Orthorhombic LaSn2 from first principles

This crystal was modelled from LaBi2 (Cmce; itself made from LaSb2 by substitution) by replacing Bi by Sn.

Method
VASP relaxed the cell in PBEsol, with PBE PAW potentials (Sn_d, La), a 450 eV cutoff, Gaussian smearing of 0.1 eV. A copy was also relaxed with the machine-learned potential MACE-MPA-0.

Computing times, on virtual CPUs of a shared server
Method | k-points | One run
PBEsol (VASP) | 7×7×2 | 3.4 min on 12 CPUs
revTPSS (VASP) | 7×7×2 | 32 min on 16 CPUs
MACE-MPA-0 | n/a | under 1 s on 1 CPU
One run is the wall time to compute the 12-atom cell from scratch, at fixed geometry with those k-points, plus any analysis of its bands, orbitals and charges, which differs between methods.

A machine-learned potential finds that this structure, once disturbed, distorts and gains at least 95 meV per atom. The density of states is a broadened average over interpolated bands, and can be 20% or more from the value at the Fermi level itself.

Structure
data_LaSn2
_symmetry_space_group_name_H-M 'Cmce'
_symmetry_Int_Tables_number 64
_cell_length_a 6.383
_cell_length_b 6.489
_cell_length_c 16.472
_cell_angle_alpha 90
_cell_angle_beta 90
_cell_angle_gamma 90
loop_
_atom_site_label
_atom_site_fract_x
_atom_site_fract_y
_atom_site_fract_z
La1 0 0.1288 0.4008
Sn1 0 0.1267 0.0773
Sn2 0.25 0.3752 0.25

Properties
Property | Method and value
Formation energy (eV/atom) | PBEsol gives −0.582, MACE-MPA-0 gives −0.550
Volume per atom (Å³) | PBEsol gives 28.43, MACE-MPA-0 gives 29.73
Density of states within 0.4 eV of E_F (states/eV per atom) | PBEsol gives 0.67

It has no band gap in PBEsol, and the states at the Fermi level are mainly Sn p and La d. PBEsol in the program GPAW has no result, as it didn't converge within the allowed steps. PBE in the program GPAW has no result, as it didn't converge within the allowed steps.

Stability
At 0 K, MACE-MPA-0 finds it unstable, with imaginary vibration at the zone centre (down to 33i cm⁻¹).